Relaxed structures: Ba2Zn4AlSn3

In Ba2Zn4AlSn3, one Zn atom in 12 (site 2 of 3) was replaced by Ni or Cu. All runs used one cell of 30 atoms, in which the atoms and the lattice relaxed.

Ba2Zn4AlSn3 (C222), relaxed in r2SCAN:
{"group": "C222", "cell": {"a": 6.574, "b": 6.58, "c": 11.394}, "sites": [["Al", "2c", 0, 0.5, 0.5], ["Ba", "4k", 0.25, 0.25, 0.2459], ["Sn", "2d", 0, 0, 0.5], ["Sn", "4k", 0.25, 0.25, 0.8693], ["Zn", "2a", 0, 0, 0], ["Zn", "2b", 0, 0.5, 0], ["Zn", "4k", 0.25, 0.25, 0.6304]]}

Ba2Zn4AlSn3 (C222), relaxed in PBEsol:
{"group": "C222", "cell": {"a": 6.511, "b": 6.516, "c": 11.222}, "sites": [["Al", "2c", 0, 0.5, 0.5], ["Ba", "4k", 0.25, 0.25, 0.246], ["Sn", "2d", 0, 0, 0.5], ["Sn", "4k", 0.25, 0.25, 0.8688], ["Zn", "2a", 0, 0, 0], ["Zn", "2b", 0, 0.5, 0], ["Zn", "4k", 0.25, 0.25, 0.6303]]}

Ni substituting for Zn (site 2 of 3) in Ba2Zn4AlSn3 (C222), 1 in 12, relaxed in r2SCAN:
{"group": "C222", "cell": {"a": 6.556, "b": 19.677, "c": 11.336}, "sites": [["Al", "2c", 0, 0.5, 0.5], ["Al", "4h", 0, 0.1667, 0.5], ["Ba", "4k", 0.25, 0.25, 0.7552], ["Ba", "8l", 0.246, 0.0841, 0.2468], ["Ni", "2b", 0, 0.5, 0], ["Sn", "2d", 0, 0, 0.5], ["Sn", "4h", 0, 0.3332, 0.5], ["Sn", "4k", 0.25, 0.25, 0.1289], ["Sn", "8l", 0.2369, 0.4215, 0.8748], ["Zn", "2a", 0, 0, 0], ["Zn", "4g", 0, 0.1642, 0], ["Zn", "4g", 0, 0.3342, 0], ["Zn", "4k", 0.25, 0.25, 0.3696], ["Zn", "8l", 0.249, 0.4169, 0.6319]]}

Ni substituting for Zn (site 2 of 3) in Ba2Zn4AlSn3 (C222), 1 in 12, relaxed in PBEsol:
{"group": "C222", "cell": {"a": 6.488, "b": 19.472, "c": 11.181}, "sites": [["Al", "2c", 0, 0.5, 0.5], ["Al", "4h", 0, 0.1668, 0.5], ["Ba", "4k", 0.25, 0.25, 0.7553], ["Ba", "8l", 0.246, 0.0842, 0.2471], ["Ni", "2b", 0, 0.5, 0], ["Sn", "2d", 0, 0, 0.5], ["Sn", "4h", 0, 0.3332, 0.5], ["Sn", "4k", 0.25, 0.25, 0.1286], ["Sn", "8l", 0.2366, 0.4217, 0.8738], ["Zn", "2a", 0, 0, 0], ["Zn", "4g", 0, 0.1636, 0], ["Zn", "4g", 0, 0.3345, 0], ["Zn", "4k", 0.25, 0.25, 0.3688], ["Zn", "8l", 0.2496, 0.4167, 0.6323]]}

Cu substituting for Zn (site 2 of 3) in Ba2Zn4AlSn3 (C222), 1 in 12, relaxed in r2SCAN:
{"group": "C222", "cell": {"a": 6.565, "b": 19.703, "c": 11.355}, "sites": [["Al", "2c", 0, 0.5, 0.5], ["Al", "4h", 0, 0.1669, 0.5], ["Ba", "4k", 0.25, 0.25, 0.7551], ["Ba", "8l", 0.2488, 0.0835, 0.2455], ["Cu", "2b", 0, 0.5, 0], ["Sn", "2d", 0, 0, 0.5], ["Sn", "4h", 0, 0.3333, 0.5], ["Sn", "4k", 0.25, 0.25, 0.1291], ["Sn", "8l", 0.2447, 0.4188, 0.8719], ["Zn", "2a", 0, 0, 0], ["Zn", "4g", 0, 0.1651, 0], ["Zn", "4g", 0, 0.3346, 0], ["Zn", "4k", 0.25, 0.25, 0.3694], ["Zn", "8l", 0.25, 0.4166, 0.6312]]}

Cu substituting for Zn (site 2 of 3) in Ba2Zn4AlSn3 (C222), 1 in 12, relaxed in PBEsol:
{"group": "C222", "cell": {"a": 6.5, "b": 19.511, "c": 11.189}, "sites": [["Al", "2c", 0, 0.5, 0.5], ["Al", "4h", 0, 0.1668, 0.5], ["Ba", "4k", 0.25, 0.25, 0.7552], ["Ba", "8l", 0.2485, 0.0836, 0.2456], ["Cu", "2b", 0, 0.5, 0], ["Sn", "2d", 0, 0, 0.5], ["Sn", "4h", 0, 0.3334, 0.5], ["Sn", "4k", 0.25, 0.25, 0.1293], ["Sn", "8l", 0.2438, 0.4191, 0.8715], ["Zn", "2a", 0, 0, 0], ["Zn", "4g", 0, 0.1648, 0], ["Zn", "4g", 0, 0.3344, 0], ["Zn", "4k", 0.25, 0.25, 0.3692], ["Zn", "8l", 0.2499, 0.0834, 0.6315]]}
